Relaxed structures: Cd2HgTe3

In Cd2HgTe3, one Cd atom in 8 (site 4 of 4) was replaced by Zn or In. All runs used one cell of 24 atoms, in which the atoms and the lattice relaxed.

Cd2HgTe3 (Pm), relaxed in r2SCAN (VASP):
{"group": "Pm", "cell": {"a": 8.038, "b": 4.645, "c": 11.365, "beta": 90.0}, "sites": [["Cd", "1a", 0.1672, 0, 0.6667], ["Cd", "1a", 0.4995, 0, 0.9999], ["Cd", "1b", 0.3324, 0.5, 0.3331], ["Cd", "1b", 0.6669, 0.5, 0.6672], ["Hg", "1a", 0.8329, 0, 0.3335], ["Hg", "1b", 0, 0.5, 0.9997], ["Te", "1a", 0.1673, 0, 0.4167], ["Te", "1a", 0.5004, 0, 0.7501], ["Te", "1a", 0.833, 0, 0.0833], ["Te", "1b", 0.0006, 0.5, 0.749], ["Te", "1b", 0.3343, 0.5, 0.0835], ["Te", "1b", 0.6656, 0.5, 0.4173]]}

Cd2HgTe3 (Pm), relaxed in PBEsol (VASP):
{"group": "Pm", "cell": {"a": 7.961, "b": 4.601, "c": 11.253, "beta": 90.01}, "sites": [["Cd", "1a", 0.3326, 0, 0.3332], ["Cd", "1a", 0.6668, 0, 0.6673], ["Cd", "1b", 0.1674, 0.5, 0.6666], ["Cd", "1b", 0.4995, 0.5, 0.0001], ["Hg", "1a", 0.9999, 0, 0.9996], ["Hg", "1b", 0.8327, 0.5, 0.3335], ["Te", "1a", 0.0007, 0, 0.7489], ["Te", "1a", 0.3341, 0, 0.0835], ["Te", "1a", 0.6656, 0, 0.4173], ["Te", "1b", 0.1672, 0.5, 0.4166], ["Te", "1b", 0.5005, 0.5, 0.7501], ["Te", "1b", 0.833, 0.5, 0.0833]]}

Zn substituting for Cd (site 4 of 4) in Cd2HgTe3 (Pm), 1 in 8, relaxed in r2SCAN (VASP):
24
Lattice="-7.9894 4.6192 0.0015 7.9894 4.6192 -0.0015 0.0022 -4.6192 -11.3029" pbc="T T T"
Hg 0.008 0 -11.296
Hg 7.958 0 -11.28
Te -0.004 0 -8.459
Te -3.986 2.314 -8.508
Te 4.003 2.305 -8.51
Te -0.01 4.619 -8.421
Cd 2.672 0 -7.555
Cd -5.301 0 -7.526
Cd -1.344 2.294 -7.487
Cd 6.645 2.326 -7.489
Te 2.675 0 -4.729
Te 2.786 4.619 -4.672
Te -1.399 2.204 -4.648
Te 6.591 2.415 -4.65
Hg 1.328 2.319 -3.781
Cd -2.643 4.619 -3.777
Zn 5.324 4.619 -3.76
Hg 1.328 6.92 -3.781
Te 5.324 4.619 -1.093
Te -2.665 4.619 -0.952
Te 1.328 2.303 -0.939
Te 1.328 6.936 -0.939
Cd -3.977 2.288 -0.042
Cd 4.013 2.331 -0.043

Zn substituting for Cd (site 4 of 4) in Cd2HgTe3 (Pm), 1 in 8, relaxed in PBEsol (VASP):
24
Lattice="-7.9162 4.5767 0.0012 7.9162 4.5767 -0.0012 0.0018 -4.5767 -11.1945" pbc="T T T"
Hg 0.004 0 -11.184
Hg 7.886 0 -11.172
Te -0.008 0 -8.374
Te -3.953 2.292 -8.426
Te 3.963 2.285 -8.427
Te -0.012 4.577 -8.342
Cd -5.256 0 -7.451
Cd 2.645 0 -7.483
Cd -1.335 2.275 -7.416
Cd 6.581 2.301 -7.418
Te 2.65 0 -4.683
Te -1.38 2.189 -4.605
Te 6.536 2.388 -4.606
Te 2.761 4.577 -4.628
Zn -2.633 0 -3.732
Hg 1.32 2.299 -3.744
Cd -2.62 4.577 -3.742
Hg 1.32 6.855 -3.744
Te 5.278 4.577 -1.082
Te 1.315 2.283 -0.929
Te -2.643 4.577 -0.942
Te 1.315 6.871 -0.929
Cd -3.941 2.265 -0.041
Cd 3.975 2.312 -0.042

In substituting for Cd (site 4 of 4) in Cd2HgTe3 (Pm), 1 in 8, relaxed in r2SCAN (VASP):
24
Lattice="-8.0631 4.6819 0.0141 8.0631 4.6819 -0.0141 0.0199 -4.6819 -11.411" pbc="T T T"
Hg -7.968 0 -11.319
Te -4.023 2.345 -8.583
Te 4.041 2.337 -8.597
Te -0.01 0 -8.538
Te -0.017 4.682 -8.475
Cd -5.348 0 -7.661
Cd 2.696 0 -7.667
Cd -1.35 -2.323 -7.598
Cd -1.35 2.323 -7.598
Te 2.714 0 -4.818
Te 2.659 4.682 -4.809
Te -1.328 2.344 -4.727
Te 6.735 2.338 -4.742
Hg 1.423 2.299 -3.766
Hg -6.64 2.383 -3.752
Cd -2.7 4.682 -3.779
In 5.351 4.682 -3.819
Te 5.386 4.682 -0.951
Te 1.33 2.342 -0.943
Te -2.711 4.682 -0.948
Te 1.33 7.022 -0.943
Cd -4.043 2.347 -0.027
Cd 4.02 2.335 -0.041
Hg 0.003 4.682 -0.007

In substituting for Cd (site 4 of 4) in Cd2HgTe3 (Pm), 1 in 8, relaxed in PBEsol (VASP):
24
Lattice="-7.9868 4.6345 0.013 7.9868 4.6345 -0.013 0.0184 -4.6345 -11.2988" pbc="T T T"
Hg -7.911 0 -11.228
Te -0.007 0 -8.458
Te -3.983 2.322 -8.492
Te 4.003 2.312 -8.505
Te -0.012 4.635 -8.41
Cd -5.298 0 -7.583
Cd 2.671 0 -7.583
Cd -1.333 -2.304 -7.53
Cd -1.333 2.304 -7.53
Te 2.682 0 -4.762
Te 2.622 4.635 -4.761
Te -1.308 2.336 -4.691
Te 6.679 2.299 -4.704
In 5.306 4.635 -3.782
Hg 1.397 2.283 -3.732
Hg -6.59 2.352 -3.719
Cd -2.677 4.635 -3.741
Te 1.321 2.319 -0.932
Te -2.681 4.635 -0.936
Te 5.334 4.635 -0.924
Te 1.321 6.95 -0.932
Cd -4.004 2.326 -0.018
Cd 3.983 2.309 -0.031
Hg 0.002 4.635 -0.005
